Orthorhombic Hf2TiSnO8 from first principles

This crystal was built from GeSiO4 (Cmmm; itself made from SiO2 by substitution) by replacing Si by Ti, then replacing Ge by Hf, then replacing 50% of the Ti by Sn in an ordered pattern.

ABINIT relaxed the cell in PBEsol, with PseudoDojo v0.4.1 norm-conserving pseudopotentials, a 42 Ha cutoff and 0.02 eV Gaussian smearing. That geometry also served for r2SCAN (VASP). A copy was also relaxed with the machine-learned potential SevenNet-0+D3(BJ).

Computing times, on virtual CPUs of a shared server
Method | k-points | One run
PBEsol (ABINIT) | 5×5×5 | 4.7 min on 16 CPUs
r2SCAN (VASP) | 5×5×5 | not given
HSE06 (VASP) | 3×3×3 | not given
SevenNet-0+D3(BJ) | n/a | under 1 s on 1 CPU
One run is the wall time to compute the 12-atom cell from scratch, at fixed geometry with those k-points, plus any analysis of its bands, orbitals and charges, which differs between methods.

Property | Method and value
Band gap (eV) | PBEsol gives 1.90, r2SCAN gives 2.45
Formation energy (eV/atom) | SevenNet-0+D3(BJ) gives −3.010
Volume per atom (Å³) | PBEsol gives 11.83, SevenNet-0+D3(BJ) gives 12.03
Bulk modulus (GPa) | SevenNet-0+D3(BJ) gives 199
Harmonic-mean electron mass (m_e) | r2SCAN gives 0.840
Harmonic-mean hole mass (m_e) | r2SCAN gives 1.85

In PBEsol the gap is direct in this ordered cell; the valence edge is mainly O p; the conduction edge is mainly Ti d.

At 0 K, SevenNet-0+D3(BJ) finds no imaginary vibration at the zone centre. Its PBEsol energy of mixing from HfTiO4 and HfSnO4 in the Cmmm structure is +17 meV/atom.

data_Hf2TiSnO8
_symmetry_space_group_name_H-M 'Immm'
_symmetry_Int_Tables_number 71
_cell_length_a 6.3
_cell_length_b 6.684
_cell_length_c 6.74
_cell_angle_alpha 90
_cell_angle_beta 90
_cell_angle_gamma 90
loop_
_atom_site_label
_atom_site_fract_x
_atom_site_fract_y
_atom_site_fract_z
O1 0 0.2008 0.5
O2 0 0.3036 0
O3 0.2628 0 0.1912
Sn1 0 0 0
Ti1 0.5 0 0
Hf1 0.2483 0 0.5